Crystal record: CaMgZn2Al (I-4m2)

CaMgZn2Al was derived from CaMgGa2Al (I-4m2) by replacing Ga by Zn.

How was it computed?
Our DFT code relaxed the cell in r2SCAN, with our DFT code's soft PAW datasets, plane waves to 500 eV, Gaussian smearing of 0.1 eV. A copy was also relaxed with PBEsol (our DFT code).

Computing times, on virtual CPUs of a shared Intel Xeon server
Method | k-points | One run
r2SCAN (our DFT code) | 9×9×9 | 88 s on 1 CPU
PBEsol (our DFT code) | 9×9×9 | 52 s on 1 CPU
MS1 (VASP) | 9×9×9 | not given
r2SCAN+D3(BJ) (VASP) | 9×9×9 | not given
HSE06 (our DFT code) | 7×7×7 | 97 s on 4 CPUs
One run is the wall time to compute the 5-atom cell from scratch, at fixed geometry with those k-points, plus any analysis of its bands, orbitals and charges, which differs between methods.

The plasma energy is the unscreened one, from the bands' slopes on the Fermi surface, which was sampled on a fine grid of its own, and not on the k-mesh. It is not the plasmon's energy, which is shifted by transitions between bands. Among metals that have been measured, Drude fits to optical data mostly come within 10% of such values for simple and noble metals. They are up to about 40% lower for transition metals and their compounds, and lower still for strongly correlated ones. The mean over directions is a root mean square. The resistivity is only the part that phonons cause in a perfect, ordered crystal, by the Boltzmann equation with harmonic phonons and no thermal expansion. In tests, half of 74 compounds measured 1.1 to 2 times r2SCAN's value, or 1.2 to 2.1 times PBEsol's, in part from their defects. A quarter measured more, carbides often several times as much, and a few about a third less than was computed. The mean over directions is the inverse of the mean conductivity, and is near a polycrystal's value.

Where are the atoms?
The crystal is tetragonal (I-4m2). Its primitive cell in extended XYZ format, in Å:
5
Lattice="0 -4.2828 0 -4.2828 0 0 2.1414 -2.1414 -5.6139" pbc="T T T"
Mg 0 -2.141 -2.807
Al -2.141 -4.283 -2.807
Ca 0 0 0
Zn -2.141 -2.141 -1.223
Zn 0 -4.283 -4.39

What does the calculation predict?
Formation energy (eV/atom): r2SCAN gives −0.241, PBEsol gives −0.210
Volume per atom (Å³): r2SCAN gives 20.59, PBEsol gives 20.24
Resistivity from phonons at 300 K (mean over directions), in μΩ cm: r2SCAN gives 10.5, PBEsol gives 10.3
Drude plasma energy (mean over directions), in eV: r2SCAN gives 6.24, PBEsol gives 6.21

It has no band gap in r2SCAN. It has none in HSE06 either.

What is known of its stability?
At 0 K, r2SCAN finds no imaginary vibration in a supercell of 135 atoms.